Relaxed structures: EuPd2Sn2

Biaxial strain was applied to EuPd2Sn2 in the (100) plane. Positive strain is tensile. The atoms and the rest of the lattice relaxed, so that the only stress is the imposed one.

EuPd2Sn2 (P4/nmm), spin-polarized, unstable to distortion according to a learned potential, relaxed in PBEsol (VASP):
{"group": "P4/nmm", "origin": 2, "cell": {"a": 4.536, "c": 10.692}, "sites": [["Eu", "2c", 0.25, 0.25, 0.2457], ["Pd", "2a", 0.25, 0.75, 0], ["Pd", "2c", 0.25, 0.25, 0.6321], ["Sn", "2b", 0.25, 0.75, 0.5], ["Sn", "2c", 0.25, 0.25, 0.8738]]}

EuPd2Sn2 (P4/nmm), -1.5% biaxial strain in the (100) plane, spin-polarized, relaxed in PBEsol (VASP):
{"group": "Pmmn", "origin": 2, "cell": {"a": 4.468, "b": 4.611, "c": 10.531}, "sites": [["Eu", "2b", 0.25, 0.75, 0.7546], ["Pd", "2a", 0.25, 0.25, 0.0047], ["Pd", "2b", 0.25, 0.75, 0.3692], ["Sn", "2a", 0.25, 0.25, 0.4968], ["Sn", "2b", 0.25, 0.75, 0.1258]]}

EuPd2Sn2 (P4/nmm), -0.75% biaxial strain in the (100) plane, spin-polarized, relaxed in PBEsol (VASP):
{"group": "Pmmn", "origin": 2, "cell": {"a": 4.502, "b": 4.574, "c": 10.612}, "sites": [["Eu", "2b", 0.25, 0.75, 0.7544], ["Pd", "2a", 0.25, 0.25, 0.0023], ["Pd", "2b", 0.25, 0.75, 0.3686], ["Sn", "2a", 0.25, 0.25, 0.4984], ["Sn", "2b", 0.25, 0.75, 0.126]]}

EuPd2Sn2 (P4/nmm), +0.75% biaxial strain in the (100) plane, spin-polarized, relaxed in PBEsol (VASP):
{"group": "Pmmn", "origin": 2, "cell": {"a": 4.493, "b": 4.57, "c": 10.772}, "sites": [["Eu", "2b", 0.25, 0.75, 0.7544], ["Pd", "2a", 0.25, 0.25, 0.0023], ["Pd", "2b", 0.25, 0.75, 0.3674], ["Sn", "2a", 0.25, 0.25, 0.4982], ["Sn", "2b", 0.25, 0.75, 0.1265]]}

EuPd2Sn2 (P4/nmm), +1.5% biaxial strain in the (100) plane, spin-polarized, relaxed in PBEsol (VASP):
{"group": "Pmmn", "origin": 2, "cell": {"a": 4.447, "b": 4.604, "c": 10.852}, "sites": [["Eu", "2b", 0.25, 0.75, 0.7546], ["Pd", "2a", 0.25, 0.25, 0.0046], ["Pd", "2b", 0.25, 0.75, 0.3668], ["Sn", "2a", 0.25, 0.25, 0.4961], ["Sn", "2b", 0.25, 0.75, 0.1268]]}

EuPd2Sn2 (P4/nmm), +1.5% biaxial strain in the (100) plane, other dimensions held, spin-polarized, relaxed in PBEsol (VASP):
{"group": "Pmmn", "origin": 2, "cell": {"a": 4.536, "b": 4.604, "c": 10.852}, "sites": [["Eu", "2b", 0.25, 0.75, 0.7549], ["Pd", "2a", 0.25, 0.25, 0.002], ["Pd", "2b", 0.25, 0.75, 0.3675], ["Sn", "2a", 0.25, 0.25, 0.4984], ["Sn", "2b", 0.25, 0.75, 0.1257]]}
